Relaxed structures: SrHfO3

Biaxial strain was applied to SrHfO3 in the (001) plane. Positive strain is tensile. The atoms and the rest of the lattice relaxed, so that the only stress is the imposed one.

SrHfO3 (Cmcm), -2% biaxial strain in the (001) plane, relaxed in r2SCAN:
{"group": "Cmcm", "cell": {"a": 7.968, "b": 8.062, "c": 8.315}, "sites": [["Hf", "8d", 0.25, 0.25, 0], ["O", "8e", 0.199, 0, 0], ["O", "8f", 0, 0.2993, 0.5334], ["O", "8g", 0.2163, 0.2545, 0.25], ["Sr", "4c", 0, 0.0087, 0.75], ["Sr", "4c", 0, 0.4885, 0.25]]}

SrHfO3 (Cmcm), -2% biaxial strain in the (001) plane, relaxed in PBEsol:
{"group": "Cmcm", "cell": {"a": 7.931, "b": 8.029, "c": 8.283}, "sites": [["Hf", "8d", 0.25, 0.25, 0], ["O", "8e", 0.1964, 0, 0], ["O", "8f", 0, 0.3015, 0.0355], ["O", "8g", 0.214, 0.2548, 0.75], ["Sr", "4c", 0, 0.0087, 0.25], ["Sr", "4c", 0, 0.4874, 0.75]]}

SrHfO3 (Cmcm), -1% biaxial strain in the (001) plane, relaxed in r2SCAN:
{"group": "Cmcm", "cell": {"a": 8.049, "b": 8.144, "c": 8.247}, "sites": [["Hf", "8d", 0.25, 0.25, 0], ["O", "8e", 0.2063, 0, 0], ["O", "8f", 0, 0.2914, 0.539], ["O", "8g", 0.2103, 0.2545, 0.25], ["Sr", "4c", 0, 0.008, 0.75], ["Sr", "4c", 0, 0.4888, 0.25]]}

SrHfO3 (Cmcm), -1% biaxial strain in the (001) plane, relaxed in PBEsol:
{"group": "Cmcm", "cell": {"a": 8.012, "b": 8.111, "c": 8.216}, "sites": [["Hf", "8d", 0.25, 0.25, 0], ["O", "8e", 0.2035, 0, 0], ["O", "8f", 0, 0.2937, 0.5408], ["O", "8g", 0.2081, 0.2547, 0.25], ["Sr", "4c", 0, 0.0078, 0.75], ["Sr", "4c", 0, 0.4878, 0.25]]}

SrHfO3 (Cmcm), +1% biaxial strain in the (001) plane, relaxed in r2SCAN:
{"group": "Cmcm", "cell": {"a": 8.212, "b": 8.309, "c": 8.122}, "sites": [["Hf", "8d", 0.25, 0.25, 0], ["O", "8e", 0.2238, 0, 0], ["O", "8f", 0, 0.274, 0.0471], ["O", "8g", 0.2008, 0.2533, 0.75], ["Sr", "4c", 0, 0.0044, 0.25], ["Sr", "4c", 0, 0.4919, 0.75]]}

SrHfO3 (Cmcm), +1% biaxial strain in the (001) plane, relaxed in PBEsol:
{"group": "Cmcm", "cell": {"a": 8.174, "b": 8.275, "c": 8.09}, "sites": [["Hf", "8d", 0.25, 0.25, 0], ["O", "8e", 0.2204, 0, 0], ["O", "8f", 0, 0.2768, 0.549], ["O", "8g", 0.1985, 0.2537, 0.25], ["Sr", "4c", 0, 0.0044, 0.75], ["Sr", "4c", 0, 0.4908, 0.25]]}

SrHfO3 (Cmcm), +2% biaxial strain in the (001) plane, relaxed in r2SCAN:
{"group": "Cmcm", "cell": {"a": 8.293, "b": 8.391, "c": 8.068}, "sites": [["Hf", "8d", 0.25, 0.25, 0], ["O", "8e", 0.2351, 0, 0], ["O", "8f", 0, 0.2635, 0.5496], ["O", "8g", 0.1974, 0.252, 0.25], ["Sr", "4c", 0, 0.0015, 0.75], ["Sr", "4c", 0, 0.4944, 0.25]]}

SrHfO3 (Cmcm), +2% biaxial strain in the (001) plane, relaxed in PBEsol:
{"group": "Cmcm", "cell": {"a": 8.255, "b": 8.357, "c": 8.035}, "sites": [["Hf", "8d", 0.25, 0.25, 0], ["O", "8e", 0.2307, 0, 0], ["O", "8f", 0, 0.2674, 0.0516], ["O", "8g", 0.1949, 0.2526, 0.75], ["Sr", "4c", 0, 0.0021, 0.25], ["Sr", "4c", 0, 0.4931, 0.75]]}

SrHfO3 (Cmcm), +2% biaxial strain in the (001) plane, other dimensions held, relaxed in r2SCAN:
{"group": "Cmcm", "cell": {"a": 8.293, "b": 8.391, "c": 8.182}, "sites": [["Hf", "8d", 0.25, 0.25, 0], ["O", "8e", 0.2261, 0, 0], ["O", "8f", 0, 0.2721, 0.5451], ["O", "8g", 0.2029, 0.2534, 0.25], ["Sr", "4c", 0, 0.0037, 0.75], ["Sr", "4c", 0, 0.4924, 0.25]]}

SrHfO3 (Cmcm), +2% biaxial strain in the (001) plane, other dimensions held, relaxed in PBEsol:
{"group": "Cmcm", "cell": {"a": 8.255, "b": 8.357, "c": 8.151}, "sites": [["Hf", "8d", 0.25, 0.25, 0], ["O", "8e", 0.2228, 0, 0], ["O", "8f", 0, 0.275, 0.0469], ["O", "8g", 0.2005, 0.2538, 0.75], ["Sr", "4c", 0, 0.0037, 0.25], ["Sr", "4c", 0, 0.4913, 0.75]]}
